Relaxed structures: InGaSe2

In InGaSe2, every Se atom was replaced by S or Te. Each began in the structure of InGaSe2, and the atoms and the lattice relaxed within its symmetry.

InGaSe2 (P63mc), relaxed in rVV10 (our DFT code):
{"group": "P6_3mc", "cell": {"a": 3.974, "c": 16.515}, "sites": [["Ga", "2b", "1/3", "2/3", 0.3342], ["In", "2b", "1/3", "2/3", 0.1729], ["Se", "2b", "1/3", "2/3", 0.5905], ["Se", "2b", "1/3", "2/3", 0.9025]]}

InGaSe2 (P63mc), relaxed in LDA (SIESTA):
{"group": "P6_3mc", "cell": {"a": 3.852, "c": 15.972}, "sites": [["Ga", "2b", "1/3", "2/3", 0.3345], ["In", "2b", "1/3", "2/3", 0.1729], ["Se", "2b", "1/3", "2/3", 0.5873], ["Se", "2b", "1/3", "2/3", 0.9054]]}

InGaS2 (P63mc), relaxed in rVV10 (our DFT code):
{"group": "P6_3mc", "cell": {"a": 3.789, "c": 15.983}, "sites": [["Ga", "2b", "1/3", "2/3", 0.3372], ["In", "2b", "1/3", "2/3", 0.1705], ["S", "2b", "1/3", "2/3", 0.5908], ["S", "2b", "1/3", "2/3", 0.9015]]}

InGaS2 (P63mc), relaxed in r2SCAN+rVV10 (our DFT code):
{"group": "P6_3mc", "cell": {"a": 3.713, "c": 16.012}, "sites": [["Ga", "2b", "1/3", "2/3", 0.3358], ["In", "2b", "1/3", "2/3", 0.1723], ["S", "2b", "1/3", "2/3", 0.5932], ["S", "2b", "1/3", "2/3", 0.8988]]}

InGaS2 (P63mc), relaxed in LDA (SIESTA):
{"group": "P6_3mc", "cell": {"a": 3.677, "c": 15.476}, "sites": [["Ga", "2b", "1/3", "2/3", 0.3376], ["In", "2b", "1/3", "2/3", 0.1705], ["S", "2b", "1/3", "2/3", 0.5869], ["S", "2b", "1/3", "2/3", 0.9049]]}

InGaTe2 (P63mc), relaxed in LDA (SIESTA):
{"group": "P6_3mc", "cell": {"a": 4.143, "c": 16.775}, "sites": [["Ga", "2b", "1/3", "2/3", 0.3302], ["In", "2b", "1/3", "2/3", 0.1766], ["Te", "2b", "1/3", "2/3", 0.5894], ["Te", "2b", "1/3", "2/3", 0.9038]]}

InGaS2 (P63mc), held on the lattice of InGaSe2, relaxed in LDA (SIESTA):
{"group": "P6_3mc", "cell": {"a": 3.852, "c": 15.978}, "sites": [["Ga", "2b", "1/3", "2/3", 0.3353], ["In", "2b", "1/3", "2/3", 0.1718], ["S", "2b", "1/3", "2/3", 0.5965], ["S", "2b", "1/3", "2/3", 0.8964]]}
